Trigonal Sn2CdS3 from first principles

This crystal was derived from Sn2GeTe3 (P-3m1) by replacing Te by S, then replacing Ge by Cd.

The geometry is from PBE (Quantum ESPRESSO, 50 Ry cutoff) under symmetry constraints. Single-point runs followed with the hybrid HSE06 (VASP) and all-electron LDA+SOC (FLEUR).

Computing times, on virtual CPUs of a shared server
Method | k-points | One run
PBE (Quantum ESPRESSO) | 8×8×3 | 1.8 min on 1 CPU
LDA+SOC (FLEUR) | 8×8×3 | not given
mBJ (VASP) | 8×8×3 | not given
HSE06 (VASP) | 4×4×2 | not given
One run is the wall time to compute the 6-atom cell from scratch, at fixed geometry with those k-points, plus any analysis of its bands, orbitals and charges, which differs between methods.

The formation energy's elemental references include the S8 molecule.

data_Sn2CdS3
_symmetry_space_group_name_H-M 'P-3m1'
_symmetry_Int_Tables_number 164
_cell_length_a 4.073
_cell_length_b 4.073
_cell_length_c 9.883
_cell_angle_alpha 90
_cell_angle_beta 90
_cell_angle_gamma 120
loop_
_atom_site_label
_atom_site_fract_x
_atom_site_fract_y
_atom_site_fract_z
Cd1 0 0 0.5
Sn1 0.6667 0.3333 0.1735
S1 0.3333 0.6667 0.3485
S2 0 0 0

Cd has 6 S at 2.79 Å; Sn has 6 S at 2.91 to 2.92 Å.

Band gap (eV): PBE gives 0.27, HSE06 gives 0.64, LDA+SOC gives 0.17
Formation energy (eV/atom): PBE gives −0.441
Volume per atom (Å³): PBE gives 23.66
Bulk modulus (GPa): PBE gives 60
Shear modulus (GPa): PBE gives 23
Highest TO phonon at Γ (cm⁻¹): PBE gives 230

The PBE gap is so narrow that the bands may be crossed or inverted. Local-orbital PBE in the program SIESTA disagrees on the formation energy, giving −0.580 eV/atom.

At 0 K, PBE finds no imaginary vibration at the zone centre, though the machine-learned potential SevenNet-l3i5 finds it unstable, with imaginary vibration at the zone centre (down to 26i cm⁻¹).